Relaxed structures: Ga3AlO6

The amount of N in Ga3AlO6 was varied, by putting it in place of one O atom (site 3 of 6) in cells of 40, 20 and 10 atoms. In each cell the atoms and the lattice relaxed.

N substituting for O (site 3 of 6) in Ga3AlO6 (Cm), 4.17% N, spin-polarized, relaxed in PBEsol:
40
Lattice="4.7032 -1.5081 5.5778 6.0995 4.5054 -0.0281 -1.4057 6.0136 5.6037" pbc="T T T"
Ga 4.723 4.51 1.137
O 5.761 3.013 1.413
O 5.749 6.012 1.406
Al 1.508 1.509 1.772
O 3.359 1.51 2.396
O 3.338 4.512 2.393
O 1.316 3.031 3.103
N 7.369 4.514 3.051
Ga 3.246 -0.009 3.784
Ga 3.195 3.006 3.81
Ga 3.191 6.011 3.816
O 5.075 2.991 4.165
O 5.07 6.019 4.164
Ga 6.134 1.511 4.44
Ga 6.116 4.508 4.444
Ga 6.12 7.504 4.436
O 8.928 3.006 4.936
O 2.8 1.478 4.963
O 2.797 4.504 4.978
O 2.796 7.522 4.98
O 6.531 1.5 6.233
O 6.494 4.503 6.244
O 0.436 6.013 6.246
O 6.522 7.509 6.23
Ga 3.314 1.493 6.739
Ga 3.345 4.502 6.73
Ga 3.336 7.516 6.737
O 4.343 2.988 7.024
O 4.345 6.012 7.033
Al 6.195 3 7.341
Al 6.192 6.006 7.341
Al 6.219 9.009 7.347
O 1.964 4.495 7.998
O 8.032 6.002 7.971
O 6.015 4.501 8.684
O 6.018 7.491 8.679
Ga 7.904 7.502 9.382
O 3.703 2.998 9.741
O 3.716 6.012 9.74
Ga 4.724 4.5 10.04

N substituting for O (site 3 of 6) in Ga3AlO6 (Cm), 8.33% N, spin-polarized, relaxed in PBEsol:
20
Lattice="0.0334 -6.0248 0.0063 6.1342 -1.5404 -0.0446 -1.4403 3.0145 5.6054" pbc="T T T"
O 1.87 -6.035 0.642
O 1.819 -3.024 0.665
Ga 4.777 -4.543 1.134
Ga 4.763 -1.547 1.116
O 5.791 -6.054 1.392
O -0.326 -1.493 1.466
Al 1.518 -4.525 1.77
Al 1.544 -1.525 1.758
O 3.383 -4.524 2.385
O 3.382 -1.547 2.375
O 1.336 -3.006 3.111
N 1.28 0.038 3.093
Ga 3.218 -3.049 3.806
Ga 3.223 -0.047 3.777
O -1.031 -1.516 4.192
O -1.049 1.515 4.189
Ga 0.021 -3.008 4.452
Ga 0.004 0.004 4.468
O 2.835 -1.537 4.97
O 2.784 1.454 4.954

N substituting for O (site 3 of 6) in Ga3AlO6 (Cm), 16.7% N, spin-polarized, relaxed in PBEsol:
10
Lattice="0 2.9995 0 1.4518 0 -5.6409 -6.1977 -1.4997 0.0586" pbc="T T T"
O -2.934 1.5 -4.957
Ga 0.078 0 -4.437
O -5.08 0 -4.111
Al -3.194 0 -3.859
O -1.343 0 -3.231
N -3.418 1.5 -2.419
Ga -1.534 1.5 -1.766
O 0.35 1.5 -1.433
Ga -4.787 1.5 -1.129
O -1.869 0 -0.569
